Relaxed structures: Mo6TlSe8

In Mo6TlSe8, every Se atom was replaced by S or Te. Each began in the structure of Mo6TlSe8, and the atoms and the lattice relaxed within its symmetry.

Mo6TlSe8 (R-3), relaxed in r2SCAN (VASP):
{"group": "R-3", "cell": {"a": 9.717, "c": 12.254}, "sites": [["Mo", "18f", 0.0102, 0.1632, 0.4097], ["Se", "6c", 0, 0, 0.2477], ["Se", "18f", 0.0121, 0.3693, 0.25], ["Tl", "3a", 0, 0, 0]]}

Mo6TlSe8 (R-3), relaxed in vdW-DF-cx (SIESTA):
{"group": "R-3", "cell": {"a": 9.597, "c": 12.288}, "sites": [["Mo", "18f", 0.011, 0.1656, 0.4093], ["Se", "6c", 0, 0, 0.2459], ["Se", "18f", 0.0045, 0.3635, 0.2483], ["Tl", "3a", 0, 0, 0]]}

Mo6TlS8 (R-3), relaxed in vdW-DF-cx (SIESTA):
{"group": "R-3", "cell": {"a": 9.123, "c": 11.686}, "sites": [["Mo", "18f", 0.0117, 0.1757, 0.4006], ["S", "6c", 0, 0, 0.2457], ["S", "18f", 0.0106, 0.3695, 0.2472], ["Tl", "3a", 0, 0, 0]]}

Mo6TlTe8 (R-3), relaxed in PBEsol (Quantum ESPRESSO):
{"group": "R-3", "cell": {"a": 10.0, "c": 12.873}, "sites": [["Mo", "18f", 0.0091, 0.159, 0.4134], ["Te", "6c", 0, 0, 0.242], ["Te", "18f", 0.0004, 0.6449, 0.7511], ["Tl", "3a", 0, 0, 0]]}

Mo6TlTe8 (R-3), relaxed in vdW-DF-cx (SIESTA):
{"group": "R-3", "cell": {"a": 10.123, "c": 13.017}, "sites": [["Mo", "18f", 0.0088, 0.1576, 0.4143], ["Te", "6c", 0, 0, 0.2426], ["Te", "18f", 0.0002, 0.3549, 0.2491], ["Tl", "3a", 0, 0, 0]]}

Mo6TlTe8 (R-3), held on the lattice of Mo6TlSe8, relaxed in r2SCAN (VASP):
{"group": "R-3", "cell": {"a": 9.717, "c": 12.252}, "sites": [["Mo", "18f", 0.0124, 0.1647, 0.4095], ["Te", "6c", 0, 0, 0.2357], ["Te", "18f", 0.0104, 0.6472, 0.7529], ["Tl", "3a", 0, 0, 0]]}

Mo6TlTe8 (R-3), held on the lattice of Mo6TlSe8, relaxed in PBEsol (Quantum ESPRESSO):
{"group": "R-3", "cell": {"a": 9.464, "c": 12.094}, "sites": [["Mo", "18f", 0.0149, 0.1689, 0.4081], ["Te", "6c", 0, 0, 0.2331], ["Te", "18f", 0.015, 0.7003, 0.0884], ["Tl", "3a", 0, 0, 0]]}

Mo6TlTe8 (R-3), held on the lattice of Mo6TlSe8, relaxed in vdW-DF-cx (SIESTA):
{"group": "R-3", "cell": {"a": 9.592, "c": 12.288}, "sites": [["Mo", "18f", 0.0136, 0.1669, 0.4095], ["Te", "6c", 0, 0, 0.2348], ["Te", "18f", 0.0144, 0.6981, 0.088], ["Tl", "3a", 0, 0, 0]]}
